Monoclinic Ta5Sb2As2 from first principles

Ta5Sb2As2 was modelled from Ta5As4 (I4/m) by replacing 50% of the As by Sb in an ordered pattern.

Method
PBEsol: plane-wave DFT, gave the structure
PET-OMAD-S: machine-learned potential, relaxed for itself

Computing times, on virtual CPUs of a shared Intel Xeon (Granite Rapids) server
Method | k-points | One run
PBEsol | 10×10×10 | 3 min on 4 CPUs
r2SCAN+rVV10 | 10×10×10 | 1.7 min on 4 CPUs
PET-OMAD-S | n/a | under 1 s on 1 CPU
One run is the wall time to compute the 9-atom cell from scratch, at fixed geometry with those k-points, plus any analysis of its bands, orbitals and charges, which differs between methods.

The density of states is a broadened average over interpolated bands, and can be 20% or more from the value at the Fermi level itself.

Structure
data_Ta5Sb2As2
_symmetry_space_group_name_H-M 'C2/m'
_symmetry_Int_Tables_number 12
_cell_length_a 14.04
_cell_length_b 3.429
_cell_length_c 9.684
_cell_angle_alpha 90
_cell_angle_beta 132.78
_cell_angle_gamma 90
loop_
_atom_site_label
_atom_site_fract_x
_atom_site_fract_y
_atom_site_fract_z
Sb1 0.0474 0 0.366
As1 0.2709 0 0.2175
Ta1 0.3132 0 0.6826
Ta2 0.3664 0 0.0624
Ta3 0 0 0

Stability
At 0 K, PET-OMAD-S finds no imaginary vibration in a supercell of 36 atoms. Its PBEsol energy of mixing from Ta5As4 and Ta5Sb4 in the I4/m structure is −20 meV/atom.

Properties
Method | Formation energy (eV/atom) | Volume per atom (Å³) | Bulk modulus (GPa) | Density of states within 0.4 eV of E_F (states/eV per atom)
PBEsol | −0.402 | 19.01 | n/a | 0.37
PET-OMAD-S | −0.398 | 19.13 | 119 | n/a

It has no band gap in PBEsol, and the states at the Fermi level are mainly Ta d.